NiPt2Cu4 (R3m)

NiPt2Cu4 was modelled from NiAg2Cu4 (R3m; itself made from Cu by substitution) by replacing Ag by Pt.

PBEsol: plane-wave DFT (our DFT code), gave the structure
SevenNet-0: machine-learned potential, relaxed for itself
r2SCAN: meta-GGA DFT (VASP), at the PBEsol geometry

Computing times, on virtual CPUs of a shared AMD EPYC server
Method | k-points | One run
PBEsol (our DFT code) | 16×16×16 | 2.6 min on 4 CPUs
r2SCAN (VASP) | 16×16×16 | not given
SevenNet-0 | n/a | under 1 s on 1 CPU
PBEsol+DMFT (w2dynamics) | 14×14×14 | not given
One run is the wall time to compute the 7-atom cell from scratch, at fixed geometry with those k-points, plus any analysis of its bands, orbitals and charges, which differs between methods. DMFT's k-points and times are for primitive cells, which can have fewer atoms, and one run covers its bands and all the iterations of its loop.

The density of states is a broadened average over interpolated bands, and can be 20% or more from the value at the Fermi level itself. The spins were started parallel, and another order may lie lower.

Property | PBEsol | SevenNet-0 | r2SCAN
Formation energy (eV/atom) | 0.014 | 0.036 | n/a
Spin moment per atom (μB) | 0.11 | n/a | 0.18
Volume per atom (Å³) | 12.56 | 13.06 | n/a
Bulk modulus (GPa) | n/a | 165 | n/a
Density of states at E_F (states/eV per atom) | 0.77 | n/a | 0.53

It has no band gap in PBEsol, and the states at the Fermi level are mainly Ni d and Pt d. Dynamical mean-field theory (PBEsol+DMFT in w2dynamics; U = 8.5 eV and J = 0.93 eV on Ni d) describes the paramagnet at 600 K. Such results depend on U and J. The paramagnet is a Fermi liquid. It has a mass enhancement of 1.6 and no large unscreened d moment.

At 0 K, SevenNet-0 finds no imaginary vibration at the zone centre.

The crystal is trigonal (R3m). Its primitive cell in extended XYZ format, in Å:
7
Lattice="-1.3195 2.2855 0 1.3195 2.2855 0 -1.3195 -0.7618 -14.5716" pbc="T T T"
Ni 0 3.047 -4.385
Cu -1.32 2.286 -6.326
Cu 0 1.524 -8.311
Cu -1.32 0.762 -10.293
Cu -1.32 2.286 -12.269
Pt 0 1.524 -14.42
Pt 0 1.524 -2.283